Relaxed structures: TiMo2Si6

Films of TiMo2Si6 with (001) faces were cut to different thicknesses. Each has the bulk's composition, and bare surfaces. Indices refer to the conventional cell of the ordered crystal (C222). On the hexagonal axes of the simpler crystal in which Ti and Mo aren't told apart, (001) is of the type {0001}. The in-plane lattice was held at the bulk's, and all atoms relaxed.

TiMo2Si6 (C222), relaxed in PBEsol (GPAW):
{"group": "C222", "cell": {"a": 4.665, "b": 8.034, "c": 6.459}, "sites": [["Mo", "4k", 0.25, 0.25, 0.8321], ["Si", "4h", 0, 0.158, 0.5], ["Si", "8l", 0.244, 0.0826, 0.1683], ["Ti", "2c", 0, 0.5, 0.5]]}

The (001) surface of TiMo2Si6 (C222), 6.5 Å film, relaxed in PBEsol (GPAW):
9
Lattice="4.6453 0.0005 0 -2.3035 4.0339 0 0 0 17.286" pbc="T T F"
Si -0.042 1.352 6.434
Si 2.384 2.682 6.434
Mo 2.323 0 6.63
Si 3.568 0.626 8.643
Ti 1.171 2.017 8.643
Si -1.226 3.408 8.643
Mo -1.152 2.017 10.656
Si 1.195 0.634 10.852
Si 1.146 3.4 10.852

The (001) surface of TiMo2Si6 (C222), 12.9 Å film, relaxed in PBEsol (GPAW):
18
Lattice="4.6453 0.0005 0 -2.3035 4.0339 0 0 0 23.7386" pbc="T T F"
Si -0.032 1.361 6.409
Si 2.374 2.673 6.409
Mo 2.323 0 6.64
Si 3.575 0.638 8.628
Ti 1.171 2.017 8.621
Si -1.233 3.396 8.628
Si 1.148 0.649 10.778
Mo -1.152 2.017 10.791
Si 1.194 3.385 10.778
Mo 2.323 0 12.948
Si -0.006 1.319 12.961
Si 2.348 2.715 12.961
Si 3.561 0.614 15.111
Ti 1.171 2.017 15.117
Si -1.219 3.421 15.111
Mo -1.152 2.017 17.099
Si 1.198 0.648 17.329
Si 1.144 3.387 17.329

The (001) surface of TiMo2Si6 (C222), 19.4 Å film, relaxed in PBEsol (GPAW):
27
Lattice="4.6453 0.0005 0 -2.3035 4.0339 0 0 0 30.1912" pbc="T T F"
Si -0.031 1.359 6.408
Si 2.373 2.676 6.408
Mo 2.323 0 6.639
Si 3.576 0.64 8.625
Ti 1.171 2.017 8.618
Si -1.234 3.394 8.625
Si 1.152 0.648 10.772
Mo -1.152 2.017 10.792
Si 1.189 3.386 10.772
Mo 2.323 0 12.953
Si 0.001 1.314 12.952
Si 2.341 2.721 12.952
Si 3.549 0.637 15.096
Ti 1.171 2.017 15.096
Si -1.208 3.398 15.096
Si 1.14 0.652 17.239
Mo -1.152 2.017 17.238
Si 1.201 3.382 17.239
Mo 2.323 0 19.399
Si -0.009 1.322 19.419
Si 2.351 2.713 19.419
Si 3.559 0.612 21.567
Ti 1.171 2.017 21.573
Si -1.217 3.423 21.567
Mo -1.152 2.017 23.553
Si 1.195 0.647 23.784
Si 1.147 3.388 23.784
